Relaxed structures: Si2CGe

One point defect at a time was put into Si2CGe: Si-on-C antisite (site 3 of 3); Si vacancy (site 6 of 6); Ge vacancy (site 2 of 3). The perfect cell has 24 atoms. Its lattice was held, and the atoms relaxed.

Si2CGe (Cm), relaxed in PBEsol (GPAW):
{"group": "Cm", "cell": {"a": 17.903, "b": 3.393, "c": 6.214, "beta": 108.68}, "sites": [["C", "2a", 0.0404, 0, 0.6734], ["C", "2a", 0.208, 0, 0.5397], ["C", "2a", 0.3755, 0, 0.412], ["Ge", "2a", 0.0394, 0.5, 0.2088], ["Ge", "2a", 0.2083, 0.5, 0.0423], ["Ge", "2a", 0.3776, 0.5, 0.8911], ["Si", "2a", 0.0114, 0, 0.942], ["Si", "2a", 0.1562, 0, 0.7684], ["Si", "2a", 0.1742, 0.5, 0.3808], ["Si", "2a", 0.3204, 0, 0.6366], ["Si", "2a", 0.3479, 0.5, 0.2354], ["Si", "2a", 0.4907, 0, 0.5194]]}

A neutral Si-on-C antisite (site 3 of 3) in Si2CGe (Cm), 24-atom cell, relaxed in PBEsol (GPAW):
24
Lattice="0 6.7867 0 1.9895 -3.3933 -5.8872 -8.9515 1.6967 0.001" pbc="T T T"
Si 1.626 3.41 -5.563
Si 1.734 -0.011 -5.529
Ge -5.045 -1.684 -5.179
Ge -4.967 1.661 -5.132
Si -1.177 0.037 -4.587
Si -1.37 3.363 -4.587
C 0.617 0.049 -4.021
C 0.493 3.356 -4.045
Si -4.178 -0.04 -3.836
Si -4.482 3.406 -3.711
Si 0.964 -1.703 -3.211
C -2.441 -0.005 -3.185
C -2.662 3.397 -3.17
Si -7.783 3.403 -3.099
Si -5.88 -0.002 -2.397
C -5.949 3.401 -2.436
Si -2.346 1.703 -2.233
Si -2.332 5.082 -2.218
Ge -0.274 1.721 -1.236
Si -5.792 1.921 -1.233
Si -5.811 4.873 -1.23
Ge -0.264 5.074 -1.204
Ge -3.684 5.064 -0.289
Ge -3.643 1.727 -0.248

A neutral Si vacancy (site 6 of 6) in Si2CGe (Cm), 24-atom cell, relaxed in PBEsol (GPAW):
23
Lattice="0 6.7867 0 1.9895 -3.3933 -5.8872 -8.9515 1.6967 0.001" pbc="T T T"
Si -7.06 1.67 -5.499
Si 1.734 3.464 -5.515
Ge -4.916 -1.349 -5.061
Ge -4.791 1.244 -4.994
Si -1.152 -0.004 -4.656
Si -1.275 3.406 -4.586
C 0.689 -0.009 -4.035
C 0.592 3.407 -3.992
Si -4.491 3.381 -3.779
C -2.365 0.006 -3.258
C -2.642 3.413 -3.229
Si -7.753 3.388 -3.098
Si -7.868 0.007 -3.029
Si -2.379 1.657 -2.351
C -5.927 3.384 -2.444
Si -2.444 5.168 -2.357
C -6.249 6.767 -2.133
Si -5.864 1.679 -1.339
Ge -0.318 1.734 -1.279
Si -5.866 5.08 -1.343
Ge -0.388 5.099 -1.162
Ge -3.667 1.677 -0.361
Ge -3.682 5.116 -0.337

A neutral Ge vacancy (site 2 of 3) in Si2CGe (Cm), 24-atom cell, relaxed in PBEsol (GPAW):
23
Lattice="0 6.7867 0 1.9895 -3.3933 -5.8872 -8.9515 1.6967 0.001" pbc="T T T"
Si 1.749 0.024 -5.551
Ge -4.798 1.724 -5.503
Si 1.647 3.375 -5.477
Ge -4.982 -1.718 -5.296
Si -1.243 0.334 -4.458
Si -1.252 3.065 -4.42
C 0.685 0.026 -3.932
Si -4.498 0.078 -3.867
C 0.628 3.376 -3.867
Si -4.436 3.318 -3.837
C -2.714 0.048 -3.171
C -2.682 3.349 -3.132
Si -7.841 0.016 -2.983
Si -7.683 3.384 -2.991
C -5.911 0.027 -2.495
C -5.822 3.352 -2.484
Si -2.813 5.103 -2.213
Si -2.413 1.685 -2.141
Si -5.333 5.099 -1.629
Si -5.682 1.681 -1.406
Ge -0.284 1.675 -1.199
Ge -0.654 5.111 -1.188
Ge -3.621 1.68 -0.088
